Crystal record: Fe3Co2Ni3 (P-4m2)

The starting structure is that of Fe (Im-3m), with 1/4 of the Fe replaced by Co and 3/8 of the Fe replaced by Ni in one ordered arrangement.

Quantum ESPRESSO relaxed the cell in PBEsol, with GBRV 1.5 ultrasoft PBEsol pseudopotentials, cutoffs of 45 Ry for the orbitals and 360 Ry for the density, and Gaussian smearing of 0.1 eV. That geometry also served for SCAN (VASP). A copy was also relaxed with the machine-learned potential SevenNet-l3i5.

Computing times, on virtual CPUs of a shared server
Method | k-points | One run
PBEsol (Quantum ESPRESSO) | 11×11×5 | 5.1 min on 8 CPUs
SCAN (VASP) | 11×11×5 | not given
SevenNet-l3i5 | n/a | under 1 s on 1 CPU
One run is the wall time to compute the 8-atom cell from scratch, at fixed geometry with those k-points, plus any analysis of its bands, orbitals and charges, which differs between methods.

The density of states is a broadened average over interpolated bands, and can be 20% or more from the value at the Fermi level itself. The spins were started parallel, and another order may lie lower. The k-mesh alone can make changes of about 3% in the density of states, so its trend here is hardly resolved.

Tetragonal, P-4m2 (No. 115), with a = 3.460 Å, c = 7.150 Å
Fe 2g (0, 1/2, 0.245), 1d (0, 0, 1/2)
Co 2g (1/2, 0, 0.249)
Ni 1c (1/2, 1/2, 1/2), 1a (0, 0, 0), 1b (1/2, 1/2, 0)

Formation energy (eV/atom): PBEsol gives −0.027, SevenNet-l3i5 gives −0.062
Bulk modulus (GPa): SevenNet-l3i5 gives 200
Density of states within 0.4 eV of E_F (states/eV per atom): PBEsol gives 0.88, SCAN gives 0.65

At 0 K, SevenNet-l3i5 finds no imaginary vibration in a supercell of 32 atoms.